Cs2SnBr2I4 (Imm2)

The starting structure is that of Cs2SnI6 (Fm-3m), with 1/3 of the I replaced by Br in one ordered arrangement.

The geometry is from PBEsol (VASP, 450 eV cutoff) under symmetry constraints. Single-point runs followed with the hybrid HSE06@PBE (GPAW). Values from the machine-learned potential PET-OMat-S follow a separate relaxation.

Computing times, on virtual CPUs of a shared server
Method | k-points | One run
PBEsol (VASP) | 4×4×4 | not given
HSE06@PBE (GPAW) | 2×2×2 | 2.4 min on 2 CPUs
PET-OMat-S | n/a | under 1 s on 1 CPU
One run is the wall time to compute the 9-atom cell from scratch, at fixed geometry with those k-points, plus any analysis of its bands, orbitals and charges, which differs between methods.

Spin-orbit coupling is left out of the properties listed below, though the crystal holds I. The formation energy's elemental references include the Br2 molecule and the I2 molecule.

Band gap (eV): PBEsol gives 0.21, HSE06@PBE gives 1.00
Formation energy (eV/atom): PBEsol gives −1.217, PET-OMat-S gives −1.170
Volume per atom (Å³): PBEsol gives 40.87, PET-OMat-S gives 46.35
Highest TO phonon at Γ (cm⁻¹): PBEsol gives 186, PET-OMat-S gives 175

The PBEsol gap is so narrow that the bands may be crossed or inverted.

The measured optical gap is 1.4 eV (Lee et al., 2017; on samples of about this composition whose sites are disordered; an optical onset is not the band gap), while HSE06@PBE gives 1.00 eV.

At 0 K, PBEsol finds a vibration that is very soft or unstable.

{"space_group": "Imm2 (No. 44)", "abc_angstrom": [8.093, 11.348, 8.01], "angles": [90, 90, 90], "sites": [["Br", "4c", 0.2301, 0, 0.7608], ["Sn", "2a", 0, 0, 0.9943], ["I", "4d", 0, 0.2516, 0.9964], ["I", "4c", 0.2507, 0, 0.2469], ["Cs", "4d", 0, 0.2492, 0.4988]]}

Sn has 2 Br at 2.64 and 4 I at 2.86 to 2.87 Å.